Relaxed structures: Nb3V2N5

Biaxial strain was applied to Nb3V2N5 in the (001) plane. Positive strain is tensile. The atoms and the rest of the lattice relaxed, so that the only stress is the imposed one.

Nb3V2N5 (I4/mmm), -0.5% biaxial strain in the (001) plane, spin-polarized, relaxed in PBEsol (VASP):
{"group": "I4/mmm", "cell": {"a": 3.012, "c": 21.44}, "sites": [["N", "2b", 0, 0, 0.5], ["N", "4e", 0, 0, 0.1011], ["N", "4e", 0, 0, 0.3069], ["Nb", "2a", 0, 0, 0], ["Nb", "4e", 0, 0, 0.2015], ["V", "4e", 0, 0, 0.4044]]}

Nb3V2N5 (I4/mmm), -1% biaxial strain in the (001) plane, spin-polarized, relaxed in PBEsol (VASP):
{"group": "I4/mmm", "cell": {"a": 2.997, "c": 21.507}, "sites": [["N", "2b", 0, 0, 0.5], ["N", "4e", 0, 0, 0.1012], ["N", "4e", 0, 0, 0.3072], ["Nb", "2a", 0, 0, 0], ["Nb", "4e", 0, 0, 0.2019], ["V", "4e", 0, 0, 0.4047]]}

Nb3V2N5 (I4/mmm), -1.5% biaxial strain in the (001) plane, spin-polarized, relaxed in PBEsol (VASP):
{"group": "I4/mmm", "cell": {"a": 2.982, "c": 21.582}, "sites": [["N", "2b", 0, 0, 0.5], ["N", "4e", 0, 0, 0.1013], ["N", "4e", 0, 0, 0.3077], ["Nb", "2a", 0, 0, 0], ["Nb", "4e", 0, 0, 0.2023], ["V", "4e", 0, 0, 0.4051]]}

Nb3V2N5 (I4/mmm), -1.5% biaxial strain in the (001) plane, other dimensions held, spin-polarized, relaxed in PBEsol (VASP):
{"group": "I4/mmm", "cell": {"a": 2.982, "c": 21.368}, "sites": [["N", "2b", 0, 0, 0.5], ["N", "4e", 0, 0, 0.1012], ["N", "4e", 0, 0, 0.3074], ["Nb", "2a", 0, 0, 0], ["Nb", "4e", 0, 0, 0.2019], ["V", "4e", 0, 0, 0.4047]]}
